Crystal record: LiBe2SnGe (P4/nmm)

LiBe2SnGe was built from LiBe2PbGe (P4/nmm; itself made from CaBe2Ge2 by substitution) by replacing Pb by Sn.

Structure relaxed by PBE in the program VASP. Relaxed separately: the machine-learned potential PET-OMAD-S.

Computing times, on virtual CPUs of a shared server
Method | k-points | One run
PBE (VASP) | 8×8×3 | not given
r2SCAN (GPAW) | 8×8×3 | 5.7 min on 4 CPUs
PET-OMAD-S | n/a | under 1 s on 1 CPU
One run is the wall time to compute the 10-atom cell from scratch, at fixed geometry with those k-points, plus any analysis of its bands, orbitals and charges, which differs between methods.

The density of states is a broadened average over interpolated bands, and can be 20% or more from the value at the Fermi level itself.

The crystal is tetragonal (P4/nmm). Its primitive cell in fractional coordinates:
a, b, c = 3.882, 3.882, 10.917 Å; α, β, γ = 90°, 90°, 90°
Li 0.5 0 0.7741
Li 0 0.5 0.2259
Be 0 0.5 0.8706
Be 0.5 0 0.1294
Be 0.5 0.5 0.5
Be 0 0 0.5
Ge 0.5 0.5 0
Ge 0 0 0
Sn 0.5 0 0.3518
Sn 0 0.5 0.6482

Property | Method and value
Formation energy (eV/atom) | PBE gives 0.092, PET-OMAD-S gives 0.056
Volume per atom (Å³) | PBE gives 16.45, PET-OMAD-S gives 15.96
Bulk modulus (GPa) | PET-OMAD-S gives 64
Density of states at E_F (states/eV per atom) | PBE gives 0.17

It has no band gap in PBE. With 10×10×4 k-points in place of 8×8×3, PBE gives a density of states at E_F of 0.21 states/eV per atom.

At 0 K, PET-OMAD-S finds no imaginary vibration in a supercell of 40 atoms. In PBE it is unstable against its elements.